Relaxed structures: TaCo2

The amount of Mn in TaCo2 was varied, by putting it in place of one Ta atom in cells of 24 and 12 atoms. In each cell the atoms and the lattice relaxed.

Mn substituting for Ta in TaCo2 (Fd-3m), 12.5% Mn, spin-polarized, relaxed in PBEsol (our DFT code):
{"group": "P-43m", "cell": {"a": 6.617}, "sites": [["Co", "4e", 0.3758, 0.3758, 0.6242], ["Co", "12i", 0.126, 0.126, 0.6251], ["Mn", "1a", 0, 0, 0], ["Ta", "3c", 0, 0.5, 0.5], ["Ta", "4e", 0.2394, 0.2394, 0.2394]]}

Mn substituting for Ta in TaCo2 (Fd-3m), 12.5% Mn, spin-polarized, relaxed in r2SCAN (VASP) (doubtful):
{"group": "P-43m", "cell": {"a": 6.731}, "sites": [["Co", "4e", 0.3748, 0.3748, 0.6252], ["Co", "12i", 0.1242, 0.1242, 0.6266], ["Mn", "1a", 0, 0, 0], ["Ta", "3c", 0, 0.5, 0.5], ["Ta", "4e", 0.2454, 0.2454, 0.2454]]}

Mn substituting for Ta in TaCo2 (Fd-3m), 12.5% Mn, spin-polarized, relaxed in HSE06 (our DFT code) (doubtful):
{"group": "P-43m", "cell": {"a": 6.846}, "sites": [["Co", "4e", 0.3724, 0.3724, 0.6276], ["Co", "12i", 0.1235, 0.1235, 0.6255], ["Mn", "1a", 0, 0, 0], ["Ta", "3c", 0, 0.5, 0.5], ["Ta", "4e", 0.2421, 0.2421, 0.2421]]}

Mn substituting for Ta in TaCo2 (Fd-3m), 25% Mn, spin-polarized, relaxed in PBEsol (our DFT code):
{"group": "P-4m2", "cell": {"a": 4.657, "c": 6.595}, "sites": [["Co", "4j", 0, 0.2501, 0.3753], ["Co", "4k", 0.2482, 0.5, 0.127], ["Mn", "1a", 0, 0, 0], ["Ta", "1c", 0.5, 0.5, 0.5], ["Ta", "2g", 0, 0.5, 0.7679]]}

Mn substituting for Ta in TaCo2 (Fd-3m), 25% Mn, spin-polarized, relaxed in r2SCAN (VASP) (doubtful):
{"group": "P-4m2", "cell": {"a": 4.726, "c": 6.747}, "sites": [["Co", "4j", 0, 0.249, 0.3734], ["Co", "4k", 0.2487, 0.5, 0.124], ["Mn", "1a", 0, 0, 0], ["Ta", "1c", 0.5, 0.5, 0.5], ["Ta", "2g", 0, 0.5, 0.76]]}

Mn substituting for Ta in TaCo2 (Fd-3m), 25% Mn, spin-polarized, relaxed in HSE06 (our DFT code) (doubtful):
{"group": "P-4m2", "cell": {"a": 4.666, "c": 7.404}, "sites": [["Co", "4j", 0, 0.2482, 0.3727], ["Co", "4k", 0.2506, 0.5, 0.1249], ["Mn", "1a", 0, 0, 0], ["Ta", "1c", 0.5, 0.5, 0.5], ["Ta", "2g", 0, 0.5, 0.747]]}
